Relaxed structures from a DFT study of interstitial F in LiTaO3 (R3c)

They can include metastable forms and reference structures, such as a clean host or a free molecule. Learned potentials proposed many of the starting structures, and made any amorphous part.

A periodic cell (FLi16O48Ta16, charge -1), relaxed in r2SCAN:
81
Lattice="5.1374 -8.8982 0 -5.1374 -8.8982 0 -5.1374 -2.9661 -9.201" pbc="T T T"
Li -5.141 -11.855 -9.183
Li -7.69 -7.418 -9.176
Li -2.574 -7.433 -9.184
Li -0.001 -11.865 -9.027
Ta -5.141 -14.832 -8.476
Ta -7.719 -10.406 -8.462
Ta -2.55 -10.388 -8.458
Ta -5.15 -5.909 -8.458
O -1.693 -15.078 -7.556
O -6.649 -11.722 -7.556
O -1.941 -8.786 -7.571
O -4.185 -19.548 -7.486
O -4.164 -16.178 -7.524
O -6.793 -14.998 -7.528
O -4.457 -13.308 -7.531
O -1.533 -11.646 -7.477
O -4.201 -10.569 -7.504
O -7.056 -8.874 -7.51
O -4.162 -7.248 -7.502
O -4.567 -4.4 -7.478
Li -2.492 -13.336 -6.902
Li -0.026 -8.967 -6.926
Li -5.139 -8.899 -6.866
Li -2.625 -4.395 -6.902
Ta -2.583 -16.324 -6.188
Ta -5.123 -11.879 -6.187
Ta -2.568 -7.403 -6.189
Ta -0.001 -11.856 -5.992
O -1.145 -13.322 -5.404
O -0.701 -10.121 -5.438
O -3.297 -3.226 -5.42
O -3.556 -17.668 -5.222
O -3.276 -14.839 -5.206
O -6.063 -13.211 -5.199
O -3.476 -12.045 -5.216
O -5.769 -10.341 -5.224
O -3.566 -8.725 -5.22
O -6.074 -7.623 -5.218
O -0.943 -7.535 -5.198
O -3.243 -5.879 -5.23
Li -0.033 -14.849 -4.598
Li -7.667 -10.407 -4.59
Li -2.568 -10.336 -4.599
Li -0.001 -5.933 -4.5
F 0 -11.821 -4
Ta -2.586 -13.371 -3.913
Ta -5.141 -8.902 -3.877
Ta -0.007 -8.88 -3.917
Ta -2.554 -4.457 -3.916
O -4.234 -13.582 -2.95
O -1.657 -9.17 -2.958
O 0.617 -7.342 -2.955
O -1.975 -2.88 -2.958
O -1.626 -17.971 -2.895
O -1.52 -14.657 -2.949
O 1.042 -13.674 -2.855
O -4.168 -10.225 -2.9
O -4.471 -7.396 -2.904
O -1.545 -5.765 -2.945
O -2.097 -11.884 -2.833
O 1.05 -10.022 -2.834
Li -2.539 -7.42 -2.272
Li 2.544 -7.399 -2.264
Li -0.015 -2.992 -2.267
Li -0.037 -11.893 -2.193
Ta 0.019 -14.853 -1.575
Ta -2.591 -10.396 -1.575
Ta 2.567 -10.366 -1.573
Ta -0.002 -5.933 -1.581
O -0.995 -16.161 -0.607
O -0.63 -13.295 -0.643
O -3.583 -11.695 -0.565
O 1.561 -11.7 -0.631
O -0.925 -10.597 -0.635
O -3.223 -8.854 -0.616
O 1.942 -8.845 -0.57
O -1.012 -7.267 -0.647
O -3.495 -6.15 -0.57
O 1.653 -6.142 -0.646
O -0.649 -4.394 -0.645
O -0.919 -1.68 -0.608

A periodic cell (FLi16O48Ta16, charge +1), relaxed in r2SCAN:
81
Lattice="5.1374 -8.8982 0 -5.1374 -8.8982 0 -5.1374 -2.9661 -9.201" pbc="T T T"
Li -5.138 -20.751 -9.198
Ta -5.15 -14.803 -8.527
Ta -2.575 -10.376 -8.539
Ta -5.138 -5.922 -8.527
Ta -7.654 -10.468 -8.406
O -1.659 -15.052 -7.583
O -6.796 -15.027 -7.57
O -4.48 -13.282 -7.554
O -4.255 -10.554 -7.563
O -1.927 -8.841 -7.581
O -4.139 -7.238 -7.557
O -4.524 -4.398 -7.551
O -4.186 -19.54 -7.466
O -4.144 -16.107 -7.549
O -6.708 -11.804 -7.494
O -1.581 -11.676 -7.546
O -7.049 -8.882 -7.521
Li -5.113 -17.795 -6.96
Li -2.625 -4.496 -7.003
Li -2.55 -13.374 -6.941
Li -5.147 -8.836 -6.901
Ta -5.061 -11.806 -6.258
Ta -2.59 -16.308 -6.229
Ta -0.022 -11.865 -6.191
Ta -2.564 -7.421 -6.233
O -3.595 -17.62 -5.26
O -3.207 -14.769 -5.256
O -1.02 -13.211 -5.261
O -3.464 -12.031 -5.252
O -3.584 -8.718 -5.257
O -6.068 -7.614 -5.264
O -0.928 -7.613 -5.266
O -3.214 -5.866 -5.271
O -3.483 -3.173 -5.255
O -6.065 -13.192 -5.241
O -5.779 -10.342 -5.244
O -0.668 -10.339 -5.233
Li -5.151 -5.957 -4.757
Li -5.089 -14.874 -4.603
Li 2.544 -10.35 -4.608
Li -2.567 -10.338 -4.569
Ta -2.409 -4.419 -4.072
Ta -2.593 -13.315 -3.924
Ta -5.157 -8.875 -3.925
Ta -0.019 -8.889 -3.923
F 0.786 -13.422 -3.153
O -1.664 -17.993 -2.969
O -4.225 -13.541 -2.958
O -1.943 -11.795 -2.957
O 0.991 -10.2 -2.961
O -1.668 -9.081 -2.959
O -4.519 -7.308 -2.967
O -1.55 -5.763 -3.03
O -1.97 -2.936 -2.954
O -1.598 -14.648 -2.942
O -4.152 -10.181 -2.943
O 0.616 -7.357 -2.948
Li -2.561 -7.35 -2.367
Li -0.042 -11.776 -2.279
Li 2.518 -7.423 -2.317
Li -0.01 -2.942 -2.282
Ta -0.12 -14.835 -1.653
Ta 2.555 -10.358 -1.623
Ta -2.587 -10.344 -1.618
Ta -0.031 -5.912 -1.622
O -3.307 -5.566 -1.247
O -1.106 -16.181 -0.711
O -0.66 -13.247 -0.723
O -3.58 -11.675 -0.654
O 1.537 -11.655 -0.66
O -0.937 -10.55 -0.656
O 1.886 -8.837 -0.657
O -0.645 -4.36 -0.689
O -0.94 -1.665 -0.658
O -3.214 -8.819 -0.633
O -1.095 -7.203 -0.644
O 1.593 -6.123 -0.64
O 1.204 -15.165 -0.119
Li 0.002 -8.896 -0.116
Li -2.587 -13.32 -0.029
Li 2.617 -13.168 -0.012

A periodic cell (FLi16O48Ta16, charge +3), relaxed in r2SCAN:
81
Lattice="5.1374 -8.8982 0 -5.1374 -8.8982 0 -5.1374 -2.9661 -9.201" pbc="T T T"
Li -7.675 -16.266 -9.144
Li -2.416 -16.053 -9.031
Ta -5.127 -14.836 -8.518
Ta -2.601 -10.389 -8.481
Ta -5.114 -5.908 -8.489
Ta -7.667 -10.455 -8.449
O -4.234 -19.457 -7.594
O -4.124 -16.155 -7.569
O -6.785 -15.079 -7.581
O -7.104 -8.842 -7.589
O -1.635 -15.03 -7.548
O -4.527 -13.298 -7.519
O -6.751 -11.767 -7.472
O -1.613 -11.719 -7.526
O -4.255 -10.567 -7.526
O -1.937 -8.862 -7.539
O -4.139 -7.217 -7.494
O -4.488 -4.355 -7.528
Li -7.729 -13.43 -7.198
Li -5.137 -17.778 -6.934
Li -2.592 -13.417 -6.926
Li -5.175 -8.826 -6.907
Ta -2.582 -16.323 -6.214
Ta -5.108 -11.825 -6.246
Ta -0.09 -11.845 -6.248
Ta -2.57 -7.437 -6.204
O -3.198 -14.741 -5.296
O -0.659 -10.303 -5.262
O -6.066 -7.652 -5.291
O -3.591 -17.586 -5.206
O -6.095 -13.22 -5.16
O -1.018 -13.156 -5.228
O -3.505 -12.027 -5.23
O -5.813 -10.352 -5.243
O -3.574 -8.738 -5.23
O -0.928 -7.592 -5.247
O -3.183 -5.864 -5.208
O -3.506 -3.082 -5.239
Li -5.142 -5.969 -4.816
Li -5.032 -14.912 -4.723
Li -2.598 -19.156 -4.557
Li -2.573 -10.339 -4.565
Ta -2.549 -4.283 -4.163
Ta -2.675 -13.299 -3.943
Ta -5.159 -8.92 -3.935
Ta -0.049 -8.903 -3.915
F 0.71 -13.471 -3.156
O -1.669 -18.004 -2.967
O -4.309 -13.563 -2.976
O -1.69 -9.129 -2.965
O -4.572 -7.3 -3.024
O 0.476 -7.282 -2.957
O -1.736 -14.727 -2.946
O -1.961 -11.843 -2.932
O -4.162 -10.197 -2.919
O 0.987 -10.16 -2.921
O -1.999 -2.941 -2.926
O -1.967 -5.71 -2.594
Li -2.732 -7.613 -2.359
Li 2.395 -7.529 -2.437
Li -0.043 -11.782 -2.267
Li -0.045 -2.965 -2.266
Ta -0.292 -14.908 -1.74
Ta -2.581 -10.4 -1.607
Ta 2.583 -10.357 -1.593
Ta 0.069 -5.928 -1.517
O -2.764 -5.192 -1.451
O -3.496 -6.251 -0.862
O -0.565 -13.322 -0.723
O -0.925 -10.601 -0.656
O -3.186 -8.823 -0.655
O 1.924 -8.785 -0.672
O -0.984 -16.177 -0.604
O -3.541 -11.681 -0.588
O 1.571 -11.638 -0.609
O -0.967 -7.222 -0.557
O 1.694 -6.099 -0.618
O -0.541 -4.348 -0.628
O -0.917 -1.665 -0.637
Li 0.017 -8.936 -0.159
Li -5.084 -8.918 -0.022

A periodic cell (FLi16O48Ta16, atomic moments summing to 0.9 μB), relaxed in r2SCAN:
81
Lattice="5.1374 -8.8982 0 -5.1374 -8.8982 0 -5.1374 -2.9661 -9.201" pbc="T T T"
Li -5.114 -11.877 -9.171
Li -0.007 -11.872 -9.155
Li -2.557 -7.429 -9.18
Li -2.588 -16.325 -9.141
Ta -5.143 -14.833 -8.484
Ta -7.7 -10.413 -8.488
Ta -2.557 -10.406 -8.462
Ta -5.145 -5.948 -8.462
O -4.196 -19.536 -7.513
O -4.139 -16.172 -7.527
O -1.659 -15.079 -7.499
O -6.78 -15.031 -7.515
O -4.475 -13.306 -7.525
O -6.668 -11.718 -7.533
O -1.528 -11.737 -7.546
O -4.189 -10.583 -7.489
O -7.069 -8.881 -7.514
O -1.881 -8.839 -7.515
O -4.127 -7.262 -7.506
O -4.535 -4.412 -7.47
Li -5.087 -17.794 -7.011
Li -2.542 -13.363 -6.859
Li -2.582 -4.432 -6.86
Li -5.133 -8.917 -6.848
Ta -2.588 -16.347 -6.179
Ta -5.13 -11.889 -6.175
Ta 0.002 -11.901 -6.158
Ta -2.548 -7.417 -6.166
O -0.961 -10.124 -5.611
O -3.371 -3.251 -5.373
O -1.065 -13.253 -5.296
O -3.608 -17.725 -5.245
O -3.257 -14.848 -5.202
O -6.097 -13.211 -5.193
O -3.483 -12.095 -5.212
O -5.755 -10.345 -5.213
O -3.574 -8.722 -5.216
O -6.091 -7.647 -5.202
O -0.927 -7.551 -5.165
O -3.222 -5.897 -5.214
Li -0.018 -14.852 -4.569
Li -7.66 -10.43 -4.587
Li -2.677 -10.387 -4.548
Li -0.014 -5.912 -4.523
F -0.088 -11.242 -4.187
Ta -2.583 -13.396 -3.888
Ta -5.131 -8.894 -3.868
Ta 0.011 -8.873 -3.886
Ta -2.579 -4.454 -3.907
O -1.639 -9.192 -2.962
O -1.967 -2.884 -2.951
O -1.582 -17.983 -2.857
O -1.555 -14.7 -2.933
O -4.244 -13.592 -2.927
O 0.915 -13.534 -2.938
O -4.126 -10.231 -2.923
O -4.463 -7.354 -2.933
O 0.604 -7.362 -2.937
O -1.581 -5.752 -2.899
O -2.03 -11.911 -2.838
O 1.091 -9.968 -2.735
Li 0.006 -11.834 -2.296
Li -2.55 -7.439 -2.281
Li -0.011 -2.979 -2.3
Li 2.58 -7.432 -2.223
Ta 0.014 -14.834 -1.588
Ta -2.581 -10.416 -1.573
Ta -0.011 -5.924 -1.563
Ta 2.592 -10.389 -1.55
O -0.985 -16.132 -0.612
O -0.632 -13.302 -0.623
O -3.575 -11.717 -0.577
O 1.578 -11.711 -0.607
O -0.92 -10.599 -0.621
O -3.215 -8.866 -0.626
O 1.979 -8.843 -0.551
O -1.003 -7.282 -0.634
O 1.643 -6.151 -0.608
O -3.486 -6.149 -0.61
O -0.656 -4.413 -0.597
O -0.879 -1.704 -0.595

A periodic cell (FLi16O48Ta16, charge +2, atomic moments summing to 0.9 μB), relaxed in r2SCAN:
81
Lattice="5.1374 -8.8982 0 -5.1374 -8.8982 0 -5.1374 -2.9661 -9.201" pbc="T T T"
Li -2.584 -7.397 -9.2
Li -2.449 -16.051 -9.07
Ta -5.133 -14.806 -8.511
Ta -2.595 -10.376 -8.532
Ta -5.113 -5.916 -8.519
Ta -7.617 -10.511 -8.366
O -4.117 -16.151 -7.584
O -1.636 -15.053 -7.56
O -6.779 -15.049 -7.576
O -1.58 -11.674 -7.56
O -4.27 -10.57 -7.561
O -1.94 -8.846 -7.578
O -4.201 -19.494 -7.53
O -4.466 -13.3 -7.527
O -6.703 -11.846 -7.462
O -7.059 -8.892 -7.521
O -4.135 -7.237 -7.546
O -4.514 -4.383 -7.549
Li -2.526 -13.375 -6.96
Li -2.632 -4.543 -6.985
Li -5.135 -17.796 -6.919
Li -5.142 -8.838 -6.907
Ta -2.585 -16.308 -6.207
Ta -0.026 -11.851 -6.21
Ta -5.063 -11.813 -6.237
Ta -2.555 -7.43 -6.231
O -3.222 -14.762 -5.272
O -1.037 -13.179 -5.269
O -0.66 -10.317 -5.258
O -0.923 -7.613 -5.262
O -3.199 -5.848 -5.3
O -3.486 -3.156 -5.266
O -3.579 -17.62 -5.238
O -6.054 -13.198 -5.206
O -3.46 -12.006 -5.236
O -5.764 -10.337 -5.231
O -3.576 -8.709 -5.235
O -6.064 -7.608 -5.25
Li -5.128 -5.905 -4.86
Li -5.084 -14.893 -4.604
Li -2.551 -10.312 -4.566
Li 2.552 -10.347 -4.589
Ta -2.425 -4.407 -4.082
Ta -2.638 -13.289 -3.946
Ta -5.149 -8.872 -3.914
Ta -0.009 -8.9 -3.923
F 0.732 -13.438 -3.214
O -1.653 -17.984 -2.956
O -1.671 -14.694 -2.971
O -4.258 -13.545 -2.969
O 0.998 -10.196 -2.951
O -1.664 -9.125 -2.965
O -1.649 -5.761 -2.958
O -1.985 -2.93 -2.956
O -1.949 -11.825 -2.931
O -4.149 -10.17 -2.922
O -4.477 -7.293 -2.936
O 0.566 -7.346 -2.946
Li -2.54 -7.47 -2.461
Li -0.042 -11.77 -2.279
Li 2.438 -7.464 -2.32
Li -0.022 -2.941 -2.277
Ta -0.244 -14.842 -1.748
Ta -2.584 -10.361 -1.601
Ta 2.573 -10.363 -1.619
Ta -0.051 -5.904 -1.608
O -3.334 -5.353 -1.203
O -1.097 -16.152 -0.7
O -0.634 -13.28 -0.726
O 1.551 -11.664 -0.652
O 1.897 -8.831 -0.667
O -0.648 -4.353 -0.669
O -0.931 -1.67 -0.653
O -3.569 -11.69 -0.64
O -0.926 -10.569 -0.648
O -3.199 -8.822 -0.616
O -1.105 -7.201 -0.622
O 1.578 -6.13 -0.641
O 1.343 -15.189 -0.348
Li 0.018 -8.901 -0.149
Li -0.004 -17.78 -0.003

A periodic cell (FLi16O48Ta16, charge +5), relaxed in r2SCAN:
81
Lattice="5.1374 -8.8982 0 -5.1374 -8.8982 0 -5.1374 -2.9661 -9.201" pbc="T T T"
Li -5.107 -3.01 -9.116
Ta -2.509 -10.424 -8.561
Ta -7.722 -10.316 -8.474
Ta -5.117 -5.952 -8.496
Ta -5.061 -14.841 -8.433
O -4.038 -7.238 -7.564
O -4.176 -19.511 -7.476
O -4.109 -16.218 -7.476
O -1.604 -15.094 -7.488
O -6.727 -15.039 -7.48
O -6.761 -11.773 -7.496
O -4.522 -4.418 -7.477
O -4.424 -13.355 -7.376
O -1.575 -11.677 -7.403
O -4.127 -10.692 -7.408
O -6.98 -8.905 -7.401
O -1.938 -8.941 -7.409
Li -4.976 -8.929 -7.064
Li -2.466 -13.386 -7.044
Li -0.011 -8.97 -6.864
Li -2.644 -4.514 -6.848
Ta -5.344 -11.878 -6.298
Ta -2.613 -16.382 -6.228
Ta -2.487 -7.361 -6.205
Ta 0.056 -11.897 -6.15
Li -2.385 -10.203 -5.894
O -3.671 -8.692 -5.317
O -3.224 -14.778 -5.193
O -6.095 -13.22 -5.159
O -5.762 -10.358 -5.186
O -0.584 -10.316 -5.232
O -3.189 -5.886 -5.209
O -3.472 -3.219 -5.159
O -3.533 -17.632 -5.142
O -1.058 -13.119 -5.099
O -0.932 -7.661 -5.149
O -6.083 -7.48 -5.134
O -3.558 -11.867 -4.876
Li -5.029 -5.815 -4.601
Li 2.564 -10.438 -4.516
Li -0.019 -5.981 -4.533
O -3.21 -10.759 -4.173
Ta -5.255 -8.729 -4.011
Ta -2.517 -13.658 -3.847
Ta 0.002 -8.956 -3.834
Ta -2.519 -4.498 -3.85
O -4.065 -10.501 -3.096
O -1.596 -18.062 -2.906
O 0.936 -13.667 -2.905
O -4.131 -13.596 -2.854
O 1.026 -10.262 -2.882
O 0.646 -7.413 -2.872
O -1.522 -5.806 -2.87
O -1.918 -2.966 -2.863
O -1.534 -14.845 -2.847
O -1.635 -9.191 -2.831
O -4.427 -7.499 -2.836
F -1.776 -12.031 -2.69
Li -2.522 -7.451 -2.363
Li 0.171 -11.962 -2.268
Li 2.538 -7.544 -2.249
Li -0.034 -3.156 -2.218
Ta 2.608 -10.422 -1.58
Ta 0.066 -14.864 -1.522
Ta 0.013 -5.998 -1.544
Ta -2.445 -10.312 -1.432
O -3.567 -11.678 -0.658
O -0.581 -13.344 -0.566
O 1.577 -11.712 -0.572
O -3.214 -8.872 -0.565
O 1.957 -8.871 -0.617
O 1.667 -6.169 -0.555
O -3.422 -6.128 -0.557
O -0.605 -4.422 -0.608
O -0.896 -1.699 -0.587
O -0.927 -16.205 -0.549
O -0.871 -10.56 -0.49
O -0.971 -7.298 -0.535
Li -2.551 -13.36 -0.05
Li 0.089 -8.875 -0.056
Li -2.502 -4.411 -0.106

A periodic cell (FLi16O48Ta16, charge +4, atomic moments summing to 0.9 μB), relaxed in r2SCAN:
81
Lattice="5.1374 -8.8982 0 -5.1374 -8.8982 0 -5.1374 -2.9661 -9.201" pbc="T T T"
Li -5.032 -11.925 -9.161
Li -2.535 -7.46 -9.138
Ta -7.479 -10.362 -8.598
Ta -5.195 -14.762 -8.495
Ta -5.088 -5.981 -8.531
Ta -2.607 -10.39 -8.434
Li -5.276 -17.597 -8.176
O -4.054 -16.087 -7.579
O -6.761 -15.049 -7.45
O -4.512 -13.265 -7.515
O -4.221 -10.603 -7.456
O -7.07 -8.84 -7.499
O -1.959 -8.812 -7.527
O -4.468 -4.377 -7.489
O -1.62 -14.879 -7.439
O -6.743 -11.705 -7.447
O -1.511 -11.622 -7.373
O -4.165 -7.223 -7.437
O -4.126 -19.297 -7.156
Li -2.67 -13.216 -6.914
Li -5.12 -8.919 -6.8
Li -2.537 -4.482 -6.826
O -4.493 -18.188 -6.46
Ta -2.452 -16.124 -6.316
Ta -0.043 -12.165 -6.144
Ta -5.177 -11.891 -6.146
Ta -2.555 -7.459 -6.137
O -3.619 -17.877 -5.385
O -6.166 -13.201 -5.165
O -3.494 -12.159 -5.196
O -5.775 -10.359 -5.161
O -3.587 -8.752 -5.181
O -6.109 -7.661 -5.202
O -3.192 -5.907 -5.17
O -3.268 -14.888 -5.13
O -1.019 -13.354 -5.134
O -0.923 -7.699 -5.121
O -3.566 -3.195 -5.143
F -0.774 -10.539 -4.975
Li -0.039 -5.959 -4.668
Li -2.729 -10.448 -4.545
Li -5.083 -6.056 -4.548
Li -2.527 -1.642 -4.483
Ta -5.18 -8.921 -3.87
Ta -2.623 -13.366 -3.822
Ta -2.578 -4.495 -3.838
Ta -0.103 -8.828 -3.714
O -1.672 -17.999 -2.896
O 0.911 -13.56 -2.85
O -4.275 -13.526 -2.855
O -1.983 -11.841 -2.868
O -4.138 -10.199 -2.857
O 0.995 -10.183 -2.924
O -4.523 -7.36 -2.919
O 0.663 -7.375 -2.856
O -1.948 -2.919 -2.908
O -1.638 -14.696 -2.826
O -1.692 -9.064 -2.796
O -1.588 -5.794 -2.826
Li -5.191 -11.797 -2.408
Li -2.651 -7.375 -2.363
Li -0.005 -11.848 -2.289
Li 2.557 -7.457 -2.197
Ta -0.046 -14.852 -1.64
Ta 2.564 -10.401 -1.568
Ta 0.034 -5.851 -1.57
Ta -2.625 -10.381 -1.522
O -3.563 -11.753 -0.555
O 1.52 -11.682 -0.631
O -0.943 -10.579 -0.605
O 1.984 -8.848 -0.566
O -0.922 -7.31 -0.591
O 1.62 -6.141 -0.564
O -0.922 -1.726 -0.602
O -0.973 -16.113 -0.493
O -0.617 -13.361 -0.51
O -3.253 -8.885 -0.472
O -3.566 -6.219 -0.499
O -0.708 -4.438 -0.504
Li -5.204 -8.926 -0.176
Li 2.432 -13.36 -0.126

A periodic cell (FLi16O48Ta16, charge +5), relaxed in r2SCAN:
81
Lattice="5.1374 -8.8982 0 -5.1374 -8.8982 0 -5.1374 -2.9661 -9.201" pbc="T T T"
Li -2.599 -7.465 -9.123
Ta -7.64 -10.415 -8.516
Ta -5.166 -6.035 -8.498
Ta -5.154 -14.88 -8.442
Ta -2.601 -10.465 -8.446
O -4.238 -19.402 -7.523
O -6.781 -15.115 -7.479
O -4.501 -13.303 -7.54
O -7.077 -8.882 -7.523
O -1.935 -8.918 -7.491
O -4.122 -16.146 -7.448
O -1.602 -15.071 -7.403
O -1.599 -11.773 -7.391
O -6.756 -11.733 -7.419
O -4.239 -10.595 -7.437
O -4.163 -7.275 -7.404
O -4.591 -4.479 -7.406
Li -2.612 -13.451 -7.014
Li -5.164 -8.897 -6.967
Li -2.622 -4.556 -7.037
Li -0.017 -8.81 -6.837
Ta 0.099 -11.71 -6.366
Ta -2.574 -16.407 -6.158
Ta -5.036 -11.92 -6.23
Ta -2.541 -7.536 -6.167
Li -5.037 -6.13 -5.544
O -3.396 -3.217 -5.302
O -3.579 -17.672 -5.167
O -3.083 -14.802 -5.16
O -5.951 -13.347 -5.188
O -3.436 -12.164 -5.191
O -6.041 -7.736 -5.193
O -0.9 -7.716 -5.207
O -3.146 -5.916 -5.231
O -5.816 -10.483 -5.136
O -0.618 -10.441 -5.136
O -3.565 -8.784 -5.117
O -0.657 -13.299 -4.839
Li -5.013 -15.049 -4.662
Li -2.519 -10.47 -4.529
Li 2.494 -10.444 -4.52
Ta -5.213 -9.107 -3.979
Ta -2.281 -4.539 -4.037
Ta -2.709 -13.444 -3.763
O 0.113 -12.752 -3.794
Ta -0.039 -8.95 -3.837
O 0.834 -13.701 -3.101
O -1.982 -11.865 -2.884
O -4.156 -10.273 -2.851
O 1.013 -10.224 -2.863
F -4.49 -7.462 -2.861
O 0.617 -7.373 -2.915
O -1.996 -2.999 -2.932
O -1.613 -18.053 -2.848
O -1.626 -14.71 -2.771
O -4.294 -13.568 -2.823
O -1.659 -9.159 -2.847
O -1.619 -5.831 -2.844
Li 2.529 -7.529 -2.402
Li -2.584 -7.458 -2.286
Li -0.064 -2.974 -2.192
Li -0.096 -11.617 -2.057
Ta 2.543 -10.462 -1.554
Ta -2.616 -10.411 -1.524
Ta 0 -6.033 -1.528
Ta -0.137 -14.925 -1.448
O -3.517 -6.205 -0.692
O -0.659 -13.377 -0.552
O 1.511 -11.775 -0.619
O -0.955 -10.661 -0.581
O -0.995 -7.371 -0.571
O -0.669 -4.501 -0.551
O -0.934 -1.802 -0.611
O -0.988 -16.277 -0.517
O -3.577 -11.754 -0.534
O -3.256 -8.907 -0.537
O 1.941 -8.934 -0.535
O 1.624 -6.217 -0.544
Li -5.162 -9.047 -0.154
Li 0.026 -9.028 -0.093
Li -2.627 -4.522 -0.057

A periodic cell (FLi16O48Ta16, charge +4, atomic moments summing to 0.9 μB), relaxed in r2SCAN:
81
Lattice="5.1374 -8.8982 0 -5.1374 -8.8982 0 -5.1374 -2.9661 -9.201" pbc="T T T"
Li -7.683 -7.53 -9.159
Li -5.107 -3.021 -9.155
Li -5.07 -11.97 -9.1
Li -2.521 -7.604 -9.086
Ta -4.952 -14.853 -8.559
Ta -7.722 -10.407 -8.375
Ta -2.533 -10.42 -8.39
Ta -5.228 -5.915 -8.316
O -4.507 -13.307 -7.481
O -1.906 -8.812 -7.476
O -4.451 -4.397 -7.471
O -4.234 -19.446 -7.42
O -4.116 -16.127 -7.394
F -6.744 -14.959 -7.44
O -6.732 -11.716 -7.363
O -1.557 -11.714 -7.365
O -4.181 -10.585 -7.393
O -7.079 -8.856 -7.44
O -4.034 -7.17 -7.45
O -1.659 -14.984 -7.349
Li -2.605 -13.301 -6.895
Li -5.132 -8.876 -6.894
Li -0.024 -8.837 -6.874
Li -2.606 -4.439 -6.738
Ta -5.129 -11.889 -6.176
Ta -2.572 -16.314 -6.07
Ta 0.074 -11.798 -6.14
Ta -2.566 -7.505 -6.074
O -0.861 -7.652 -5.194
O -6.005 -7.626 -5.181
O -3.46 -3.208 -5.15
O -3.494 -17.674 -5.091
O -0.868 -13.251 -5.148
O -3.502 -12.149 -5.078
O -0.6 -10.357 -5.074
O -3.539 -8.766 -5.138
O -3.088 -5.897 -5.133
O -3.198 -14.813 -5.031
O -6.048 -13.15 -5.031
O -5.714 -10.396 -5.044
Li -2.575 -10.438 -4.626
Li -0.012 -5.976 -4.609
Li -2.519 -1.559 -4.568
Li -4.99 -5.984 -4.515
Ta -2.294 -13.332 -3.953
Ta 0.109 -8.872 -3.84
Ta -5.147 -8.835 -3.83
Ta -2.558 -4.464 -3.786
Li -5.258 -11.627 -3.493
O -1.886 -11.779 -2.901
O -4.057 -10.145 -2.885
O -4.467 -7.326 -2.873
O 0.666 -7.284 -2.863
O -1.937 -2.864 -2.895
O -1.606 -17.957 -2.791
O -1.543 -14.66 -2.798
O 0.957 -13.56 -2.806
O 1.008 -10.164 -2.766
O -1.591 -8.967 -2.81
O -1.491 -5.701 -2.735
O -4.032 -13.413 -2.525
Li 0.049 -11.852 -2.331
Li -2.617 -7.295 -2.248
Li 2.568 -7.349 -2.175
O -4.433 -12.309 -1.838
Ta -2.431 -10.198 -1.668
Ta 0.008 -14.862 -1.487
Ta 2.672 -10.348 -1.543
Ta -0.06 -6.119 -1.386
O -3.553 -11.939 -0.785
O -3.443 -6.215 -0.559
O -0.969 -16.174 -0.506
O -0.621 -13.336 -0.475
O 1.644 -11.746 -0.544
O -0.952 -10.656 -0.536
O -3.213 -8.936 -0.488
O 1.978 -8.898 -0.484
O -0.978 -7.429 -0.475
O 1.646 -6.213 -0.519
O -0.887 -1.742 -0.494
O -0.624 -4.564 -0.331

A periodic cell (FLi16O48Ta16, charge +4, atomic moments summing to 0.9 μB), relaxed in r2SCAN:
81
Lattice="5.1374 -8.8982 0 -5.1374 -8.8982 0 -5.1374 -2.9661 -9.201" pbc="T T T"
Li -7.677 -16.257 -9.127
Li -2.492 -16.033 -8.959
Ta -5.144 -14.836 -8.51
Ta -2.589 -10.405 -8.471
Ta -5.124 -5.887 -8.467
Ta -7.654 -10.469 -8.438
O -4.236 -19.459 -7.607
O -4.126 -16.145 -7.559
O -6.796 -15.086 -7.575
O -7.113 -8.836 -7.59
O -1.641 -15.031 -7.543
O -4.532 -13.294 -7.522
O -6.747 -11.765 -7.473
O -1.618 -11.739 -7.518
O -4.255 -10.565 -7.535
O -1.951 -8.869 -7.529
O -4.15 -7.213 -7.491
O -4.481 -4.354 -7.522
Li -7.719 -13.432 -7.199
Li -5.139 -17.775 -6.945
Li -2.611 -13.425 -6.944
Li -5.179 -8.827 -6.914
Ta -2.586 -16.329 -6.199
Ta -5.093 -11.815 -6.247
Ta -0.102 -11.838 -6.249
Ta -2.574 -7.438 -6.197
O -3.192 -14.736 -5.294
O -0.665 -10.301 -5.27
O -6.071 -7.65 -5.273
O -3.496 -3.054 -5.26
O -3.597 -17.59 -5.2
O -6.094 -13.213 -5.181
O -0.995 -13.151 -5.203
O -3.494 -12.018 -5.23
O -5.809 -10.35 -5.243
O -3.579 -8.734 -5.216
O -0.94 -7.593 -5.234
O -3.189 -5.861 -5.194
Li -5.143 -5.974 -4.818
Li -5.038 -14.904 -4.744
Li -2.587 -19.142 -4.557
Li -2.575 -10.327 -4.573
Ta -2.553 -4.254 -4.205
Ta -2.672 -13.289 -3.956
Ta -5.16 -8.921 -3.931
Ta -0.054 -8.919 -3.922
F 0.755 -13.478 -3.098
O -1.67 -18.026 -2.965
O -4.307 -13.572 -2.973
O -1.694 -9.147 -2.965
O -4.571 -7.303 -2.985
O 0.492 -7.303 -2.954
O -1.747 -14.738 -2.946
O -1.969 -11.85 -2.913
O -4.169 -10.202 -2.913
O 0.982 -10.169 -2.921
O -1.997 -2.958 -2.924
O -1.959 -5.747 -2.633
Li 2.406 -7.565 -2.47
Li -2.73 -7.635 -2.373
Li -0.059 -2.966 -2.283
Li -0.046 -11.787 -2.248
Ta -0.329 -14.902 -1.751
Ta -2.591 -10.399 -1.611
Ta 2.573 -10.363 -1.59
Ta 0.125 -5.968 -1.54
O -2.635 -5.17 -1.505
O -3.421 -6.109 -0.897
O -0.579 -13.329 -0.71
O -3.184 -8.791 -0.672
O 1.926 -8.785 -0.672
O -0.969 -16.178 -0.587
O -3.578 -11.695 -0.596
O 1.549 -11.654 -0.62
O -0.953 -10.603 -0.638
O -0.967 -7.204 -0.568
O 1.72 -6.097 -0.618
O -0.567 -4.368 -0.647
O -0.932 -1.676 -0.624
Li 0.021 -8.943 -0.151
Li -5.081 -8.912 -0.045
